Relaxed structures: Cu2GaAlS4

A uniaxial stress strained Cu2GaAlS4 along [110]. Positive strain is tensile. The atoms and the rest of the lattice relaxed, so that the only stress is the imposed one.

Cu2GaAlS4 (I-4), -3% uniaxial strain along [110], relaxed in HSE06 (VASP):
{"group": "C2", "cell": {"a": 7.339, "b": 10.683, "c": 5.269, "beta": 134.11}, "sites": [["Al", "2b", 0, 0.2493, 0.5], ["Cu", "2a", 0, 0.4977, 0], ["Cu", "2b", 0, 0.7477, 0.5], ["Ga", "2a", 0, 0.9992, 0], ["S", "4c", 0.2424, 0.1275, 0.989], ["S", "4c", 0.2492, 0.3755, 0.5067]]}

Cu2GaAlS4 (I-4), -3% uniaxial strain along [110], relaxed in PBEsol (VASP):
{"group": "C2", "cell": {"a": 7.231, "b": 10.657, "c": 5.192, "beta": 134.1}, "sites": [["Al", "2b", 0, 0.2491, 0.5], ["Cu", "2a", 0, 0.4978, 0], ["Cu", "2b", 0, 0.7478, 0.5], ["Ga", "2a", 0, 0.999, 0], ["S", "4c", 0.2484, 0.6274, 0.0009], ["S", "4c", 0.2491, 0.3758, 0.4973]]}

Cu2GaAlS4 (I-4), -3% uniaxial strain along [110], relaxed in r2SCAN (VASP):
{"group": "C2", "cell": {"a": 7.28, "b": 10.673, "c": 5.226, "beta": 134.12}, "sites": [["Al", "2b", 0, 0.2493, 0.5], ["Cu", "2a", 0, 0.4976, 0], ["Cu", "2b", 0, 0.7477, 0.5], ["Ga", "2a", 0, 0.9992, 0], ["S", "4c", 0.2473, 0.1276, 0.9939], ["S", "4c", 0.2488, 0.3755, 0.5013]]}

Cu2GaAlS4 (I-4), -1.5% uniaxial strain along [110], relaxed in PBEsol (VASP):
{"group": "C2", "cell": {"a": 7.343, "b": 10.562, "c": 5.231, "beta": 134.56}, "sites": [["Al", "2b", 0, 0.2495, 0.5], ["Cu", "2a", 0, 0.499, 0], ["Cu", "2b", 0, 0.749, 0.5], ["Ga", "2a", 0, 0.9995, 0], ["S", "4c", 0.2486, 0.3749, 0.4974], ["S", "4c", 0.2488, 0.6266, 0.0008]]}

Cu2GaAlS4 (I-4), -1.5% uniaxial strain along [110], relaxed in r2SCAN (VASP):
{"group": "C2", "cell": {"a": 7.393, "b": 10.578, "c": 5.266, "beta": 134.56}, "sites": [["Al", "2b", 0, 0.2496, 0.5], ["Cu", "2a", 0, 0.499, 0], ["Cu", "2b", 0, 0.7489, 0.5], ["Ga", "2a", 0, 0.9994, 0], ["S", "4c", 0.2468, 0.1269, 0.994], ["S", "4c", 0.2482, 0.3747, 0.5012]]}

Cu2GaAlS4 (I-4), +1.5% uniaxial strain along [110], relaxed in PBEsol (VASP):
{"group": "C2", "cell": {"a": 7.457, "b": 10.368, "c": 5.311, "beta": 134.58}, "sites": [["Al", "2b", 0, 0.7506, 0.5], ["Cu", "2a", 0, 0.5008, 0], ["Cu", "2b", 0, 0.2509, 0.5], ["Ga", "2a", 0, 0.0006, 0], ["S", "4c", 0.2486, 0.6252, 0.4982], ["S", "4c", 0.2497, 0.3733, 0.0016]]}

Cu2GaAlS4 (I-4), +1.5% uniaxial strain along [110], relaxed in r2SCAN (VASP):
{"group": "C2", "cell": {"a": 7.51, "b": 10.387, "c": 5.348, "beta": 134.59}, "sites": [["Al", "2b", 0, 0.7505, 0.5], ["Cu", "2a", 0, 0.5009, 0], ["Cu", "2b", 0, 0.2508, 0.5], ["Ga", "2a", 0, 0.0005, 0], ["S", "4c", 0.2457, 0.8732, 0.993], ["S", "4c", 0.2481, 0.6255, 0.5024]]}

Cu2GaAlS4 (I-4), +3% uniaxial strain along [110], relaxed in HSE06 (VASP):
{"group": "C2", "cell": {"a": 7.573, "b": 10.294, "c": 5.433, "beta": 134.18}, "sites": [["Al", "2b", 0, 0.7511, 0.5], ["Cu", "2a", 0, 0.5013, 0], ["Cu", "2b", 0, 0.2514, 0.5], ["Ga", "2a", 0, 0.0011, 0], ["S", "4c", 0.2398, 0.8726, 0.9868], ["S", "4c", 0.2489, 0.6249, 0.509]]}

Cu2GaAlS4 (I-4), +3% uniaxial strain along [110], relaxed in PBEsol (VASP):
{"group": "C2", "cell": {"a": 7.46, "b": 10.267, "c": 5.353, "beta": 134.17}, "sites": [["Al", "2b", 0, 0.7512, 0.5], ["Cu", "2a", 0, 0.5015, 0], ["Cu", "2b", 0, 0.2515, 0.5], ["Ga", "2a", 0, 0.0013, 0], ["S", "4c", 0.2487, 0.6246, 0.4988], ["S", "4c", 0.2498, 0.8726, 0.9977]]}

Cu2GaAlS4 (I-4), +3% uniaxial strain along [110], relaxed in r2SCAN (VASP):
{"group": "C2", "cell": {"a": 7.514, "b": 10.29, "c": 5.389, "beta": 134.18}, "sites": [["Al", "2b", 0, 0.751, 0.5], ["Cu", "2a", 0, 0.5015, 0], ["Cu", "2b", 0, 0.2516, 0.5], ["Ga", "2a", 0, 0.0011, 0], ["S", "4c", 0.2449, 0.8724, 0.9919], ["S", "4c", 0.2485, 0.6249, 0.5033]]}

Cu2GaAlS4 (I-4), +3% uniaxial strain along [110], other dimensions held, relaxed in HSE06 (VASP):
{"group": "C2", "cell": {"a": 7.565, "b": 10.498, "c": 5.43, "beta": 134.15}, "sites": [["Al", "2b", 0, 0.751, 0.5], ["Cu", "2a", 0, 0.5013, 0], ["Cu", "2b", 0, 0.2513, 0.5], ["Ga", "2a", 0, 0.001, 0], ["S", "4c", 0.2392, 0.8727, 0.986], ["S", "4c", 0.249, 0.6249, 0.5097]]}

Cu2GaAlS4 (I-4), +3% uniaxial strain along [110], other dimensions held, relaxed in PBEsol (VASP):
{"group": "C2", "cell": {"a": 7.455, "b": 10.466, "c": 5.351, "beta": 134.15}, "sites": [["Al", "2b", 0, 0.7511, 0.5], ["Cu", "2a", 0, 0.5015, 0], ["Cu", "2b", 0, 0.2515, 0.5], ["Ga", "2a", 0, 0.0012, 0], ["S", "4c", 0.2487, 0.6246, 0.4991], ["S", "4c", 0.2495, 0.8727, 0.9972]]}

Cu2GaAlS4 (I-4), +3% uniaxial strain along [110], other dimensions held, relaxed in r2SCAN (VASP):
{"group": "C2", "cell": {"a": 7.506, "b": 10.482, "c": 5.387, "beta": 134.15}, "sites": [["Al", "2b", 0, 0.751, 0.5], ["Cu", "2a", 0, 0.5015, 0], ["Cu", "2b", 0, 0.2514, 0.5], ["Ga", "2a", 0, 0.0011, 0], ["S", "4c", 0.2445, 0.8725, 0.9913], ["S", "4c", 0.2484, 0.6249, 0.5038]]}
